Tetragonal Be3ZnS2Se2 from first principles

This crystal was built from Cd3ZnS2Se2 (I4/mmm; itself made from CdS by substitution) by replacing Cd by Be.

How was it computed?
The geometry is from PBE (VASP, 450 eV cutoff) under symmetry constraints. Values from the machine-learned potential PET-OMAD-S follow a separate relaxation.

Computing times, on virtual CPUs of a shared server
Method | k-points | One run
PBE (VASP) | 9×9×9 | 3.5 min on 1 CPU
PET-OMAD-S | n/a | under 1 s on 1 CPU
One run is the wall time to compute the 8-atom cell from scratch, at fixed geometry with those k-points, plus any analysis of its bands, orbitals and charges, which differs between methods.

A machine-learned potential finds that this structure, once disturbed, distorts and gains at least 381 meV per atom. The density of states is a broadened average over interpolated bands, and can be 20% or more from the value at the Fermi level itself. The orbitals' densities at the program's own Fermi level add up to more than the PBE density of states. Two such values in three are over 10% too low, and some by half. The formation energy's elemental references include the S8 molecule.

Where are the atoms?
data_Be3ZnS2Se2
_symmetry_space_group_name_H-M 'I4/mmm'
_symmetry_Int_Tables_number 139
_cell_length_a 4.982
_cell_length_b 4.982
_cell_length_c 9.645
_cell_angle_alpha 90
_cell_angle_beta 90
_cell_angle_gamma 90
loop_
_atom_site_label
_atom_site_fract_x
_atom_site_fract_y
_atom_site_fract_z
S1 0 0 0.2677
Zn1 0 0 0
Se1 0 0.5 0
Be1 0 0.5 0.25
Be2 0 0 0.5

What is known of its stability?
At 0 K, PET-OMAD-S finds it unstable, with imaginary vibration at the zone centre (down to 330i cm⁻¹).

What does the calculation predict?
Formation energy (eV/atom): PBE gives −0.313, PET-OMAD-S gives −0.402
Volume per atom (Å³): PBE gives 14.96, PET-OMAD-S gives 14.46
Density of states at E_F (states/eV per atom): PBE gives 0.06

It has no band gap in PBE, and the states at the Fermi level are mainly Se p and S p.